Tetragonal Ta3VSe10 from first principles

Ta3VSe10 was derived from Ta3VO10 (P-4; itself made from NbVO5 by substitution) by replacing O by Se.

The geometry is from PBEsol (VASP, 520 eV cutoff) under symmetry constraints. Single-point runs followed with mBJ (VASP). Values from the machine-learned potential PET-MAD-S 1.6 follow a separate relaxation.

Computing times, on virtual CPUs of a shared server
Method | k-points | One run
PBEsol (VASP) | 3×3×6 | 3.1 min on 2 CPUs
mBJ (VASP) | 3×3×6 | 14 min on 4 CPUs
PET-MAD-S 1.6 | n/a | under 1 s on 1 CPU
One run is the wall time to compute the 14-atom cell from scratch, at fixed geometry with those k-points, plus any analysis of its bands, orbitals and charges, which differs between methods.

An atom moved by 0.8 Å as the cell relaxed, so its bonds may not be those that it was built with.

The crystal is tetragonal (P-4). Its primitive cell in extended XYZ format, in Å:
14
Lattice="0 -8.362 0 8.362 0 0 0 0 5.0647" pbc="T T T"
Se 2.416 -5.035 1.163
Se 3.327 -2.416 3.902
Se 4.181 0 1.337
Se 5.035 -5.946 3.902
Se 5.946 -3.327 1.163
Se 6.635 -0.738 3.816
Se 7.624 -6.635 1.249
Se 0 -4.181 3.727
Se 0.738 -1.727 1.249
Se 1.727 -7.624 3.816
V 0 0 2.532
Ta 4.181 -4.181 2.532
Ta 4.181 0 4.051
Ta 0 -4.181 1.014

V has 4 Se at 2.28 Å.

At 0 K, PET-MAD-S 1.6 finds no imaginary vibration in a supercell of 28 atoms.

Property | Method and value
Band gap (eV) | PBEsol gives 0.11, mBJ gives 0.32
Formation energy (eV/atom) | PBEsol gives −0.333
Volume per atom (Å³) | PBEsol gives 25.30, PET-MAD-S 1.6 gives 26.93
Bulk modulus (GPa) | PET-MAD-S 1.6 gives 28

The PBEsol gap is so narrow that the bands may be crossed or inverted. Local-orbital PBE in the program CP2K has no result, as it relaxes the crystal to another structure.